Relaxed structures: CoTeS

Sheets with different numbers of (0001) layers were taken from layered CoTeS, stacked as in the bulk. Indices refer to the conventional cell of the ordered crystal (P3m1). Each sheet stands free in vacuum, and its atoms and in-plane lattice relaxed.

CoTeS (P3m1), relaxed in rVV10:
{"group": "P3m1", "cell": {"a": 3.543, "c": 5.416}, "sites": [["Co", "1b", "1/3", "2/3", 0.9998], ["S", "1a", 0, 0, 0.8135], ["Te", "1c", "2/3", "1/3", 0.2933]]}

A sheet of CoTeS (P3m1), 1 layer, relaxed in r2SCAN+rVV10:
3
Lattice="3.3381 0 0 -1.669 2.8908 0 0 0 15.5984" pbc="T T F"
S 1.669 0.964 6.396
Co 0 0 7.484
Te 0 1.927 9.227

A sheet of CoTeS (P3m1), 1 layer, relaxed in rVV10:
3
Lattice="3.4047 0 0 -1.7023 2.9485 0 0 0 15.5984" pbc="T T F"
S 1.702 0.983 6.391
Co 0 0 7.464
Te 0 1.966 9.252

A sheet of CoTeS (P3m1), 2 layers, relaxed in r2SCAN+rVV10:
6
Lattice="3.4196 0 0 -1.7098 2.9615 0 0 0 21.014" pbc="T T F"
S 1.71 0.987 6.378
Co 0 0 7.399
Te 0 1.974 9.037
S 1.71 0.987 11.981
Co 0 0 13.016
Te 0 1.974 14.652

A sheet of CoTeS (P3m1), 2 layers, relaxed in rVV10:
6
Lattice="3.476 0 0 -1.738 3.0103 0 0 0 21.014" pbc="T T F"
S 1.738 1.003 6.324
Co 0 0 7.346
Te 0 2.007 9.037
S 1.738 1.003 11.999
Co 0 0 13.034
Te 0 2.007 14.722

A sheet of CoTeS (P3m1), 4 layers, relaxed in r2SCAN+rVV10:
12
Lattice="3.4498 0 0 -1.7249 2.9876 0 0 0 31.8451" pbc="T T F"
S 1.725 0.996 6.402
Co 0 0 7.403
Te 0 1.992 9.006
S 1.725 0.996 11.89
Co 0 0 12.903
Te 0 1.992 14.486
S 1.725 0.996 17.356
Co 0 0 18.369
Te 0 1.992 19.954
S 1.725 0.996 22.828
Co 0 0 23.853
Te 0 1.992 25.459

A sheet of CoTeS (P3m1), 4 layers, relaxed in rVV10:
12
Lattice="3.5128 0 0 -1.7564 3.0421 0 0 0 31.8451" pbc="T T F"
S 1.756 1.014 6.32
Co 0 0 7.321
Te 0 2.028 8.969
S 1.756 1.014 11.859
Co 0 0 12.876
Te 0 2.028 14.496
S 1.756 1.014 17.359
Co 0 0 18.377
Te 0 2.028 20
S 1.756 1.014 22.879
Co 0 0 23.903
Te 0 2.028 25.552
